Relaxed structures: Mg3ZnS3Te

In Mg3ZnS3Te, every Mg atom was replaced by Be or Hg. Each began in the structure of Mg3ZnS3Te, and the atoms and the lattice relaxed within its symmetry.

Mg3ZnS3Te (Pm), relaxed in r2SCAN (VASP):
{"group": "Pm", "cell": {"a": 6.607, "b": 4.122, "c": 7.086, "beta": 90.49}, "sites": [["Mg", "1a", 0.9906, 0, 0.1644], ["Mg", "1b", 0.0483, 0.5, 0.6673], ["Mg", "1b", 0.4839, 0.5, 0.3052], ["S", "1a", 0.1312, 0, 0.8425], ["S", "1a", 0.6155, 0, 0.1648], ["S", "1b", 0.1134, 0.5, 0.3236], ["Te", "1b", 0.6237, 0.5, 0.6746], ["Zn", "1a", 0.4854, 0, 0.8577]]}

Mg3ZnS3Te (Pm), relaxed in PBEsol+D3(BJ) (SIESTA):
{"group": "Pm", "cell": {"a": 6.521, "b": 4.133, "c": 7.05, "beta": 90.89}, "sites": [["Mg", "1a", 0.9899, 0, 0.1639], ["Mg", "1b", 0.0559, 0.5, 0.6666], ["Mg", "1b", 0.4827, 0.5, 0.3052], ["S", "1a", 0.1294, 0, 0.8421], ["S", "1a", 0.613, 0, 0.1675], ["S", "1b", 0.1088, 0.5, 0.3218], ["Te", "1b", 0.6257, 0.5, 0.675], ["Zn", "1a", 0.4868, 0, 0.8579]]}

Be3ZnS3Te (Pm), relaxed in PBEsol (GPAW):
{"group": "Pm", "cell": {"a": 6.01, "b": 3.629, "c": 6.374, "beta": 90.7}, "sites": [["Be", "1a", 0.9941, 0, 0.83], ["Be", "1b", 0.0331, 0.5, 0.337], ["Be", "1b", 0.4874, 0.5, 0.6941], ["S", "1a", 0.1005, 0, 0.1589], ["S", "1a", 0.6318, 0, 0.8139], ["S", "1b", 0.1291, 0.5, 0.6761], ["Te", "1b", 0.6391, 0.5, 0.3557], ["Zn", "1a", 0.4768, 0, 0.1343]]}

Hg3ZnS3Te (Pm), relaxed in PBEsol (GPAW):
{"group": "Pm", "cell": {"a": 6.841, "b": 4.204, "c": 7.228, "beta": 90.58}, "sites": [["Hg", "1a", 0.9902, 0, 0.158], ["Hg", "1b", 0.0255, 0.5, 0.6669], ["Hg", "1b", 0.4908, 0.5, 0.319], ["S", "1a", 0.149, 0, 0.8374], ["S", "1a", 0.6152, 0, 0.1529], ["S", "1b", 0.1155, 0.5, 0.3241], ["Te", "1b", 0.6188, 0.5, 0.6845], ["Zn", "1a", 0.4868, 0, 0.8572]]}

Hg3ZnS3Te (Pm), relaxed in PBEsol+D3(BJ) (SIESTA):
{"group": "Pm", "cell": {"a": 6.814, "b": 4.197, "c": 7.196, "beta": 90.7}, "sites": [["Hg", "1a", 0.9888, 0, 0.1565], ["Hg", "1b", 0.0325, 0.5, 0.6676], ["Hg", "1b", 0.4849, 0.5, 0.3154], ["S", "1a", 0.1483, 0, 0.8379], ["S", "1a", 0.6154, 0, 0.1576], ["S", "1b", 0.1123, 0.5, 0.3228], ["Te", "1b", 0.6215, 0.5, 0.6826], ["Zn", "1a", 0.4883, 0, 0.8597]]}
